Monoclinic Cd3PCl3 from first principles

The starting structure is a calculated one from the Alexandria database (agm002232789).

Method
The DFT code relaxed the cell in r2SCAN, with the DFT code's soft PAW datasets, plane waves to 500 eV, Gaussian smearing of 0.02 eV. A copy was also relaxed with the hybrid HSE06 and PBEsol.

Computing times, on virtual CPUs of a shared AMD EPYC server
Method | k-points | One run
r2SCAN | 4×6×4 | 84 s on 1 CPU
PBEsol | 4×6×4 | 54 s on 1 CPU
r2SCAN+SOC | 4×6×4 | 80 s on 2 CPUs
RS-DDH | 2×4×2 | 62 s on 1 CPU
HSE06 | 3×4×3 | 1.8 min on 1 CPU
One run is the wall time to compute the 7-atom cell from scratch, at fixed geometry with those k-points, plus any analysis of its bands, orbitals and charges, which differs between methods. One run of RS-DDH leaves out the run for its permittivity. Semilocal runs correct the energies, forces and stresses of HSE06 for a coarse k-mesh, and a single run's time leaves them out.

The formation energy's elemental references include orthorhombic P. The HSE06 k-mesh is coarse, which can put its gap about 0.05 eV off.

Structure
The crystal is monoclinic (Pm). Its primitive cell in JSON:
{"lattice_angstrom": [[6.9631, 0.0, -0.1152], [0.0, 4.3737, 0.0], [-0.7453, 0.0, 6.9934]], "species": ["P", "Cl", "Cl", "Cl", "Cd", "Cd", "Cd"], "fractional": [[0.3309, 0.0, 0.9182], [0.8838, 0.0, 0.3328], [0.8119, 0.5, 0.8764], [0.4334, 0.5, 0.4199], [0.0004, 0.0, 0.0072], [0.5282, 0.0, 0.2333], [0.413, 0.5, 0.7884]]}

Properties
Band gap (eV): r2SCAN gives 1.62, HSE06 gives 2.05, PBEsol gives 1.15
Formation energy (eV/atom): r2SCAN gives −0.910, HSE06 gives −0.857, PBEsol gives −0.722
Volume per atom (Å³): r2SCAN gives 30.37, HSE06 gives 31.62, PBEsol gives 30.09
Mean static permittivity: r2SCAN gives 7.9
Bulk modulus (GPa): HSE06 gives 20, PBEsol gives 18

In r2SCAN the gap is direct. The hybrid RS-DDH in a DFT program disagrees on the band gap, giving 2.85 eV.

Stability
At 0 K, r2SCAN finds no imaginary vibration at the zone centre.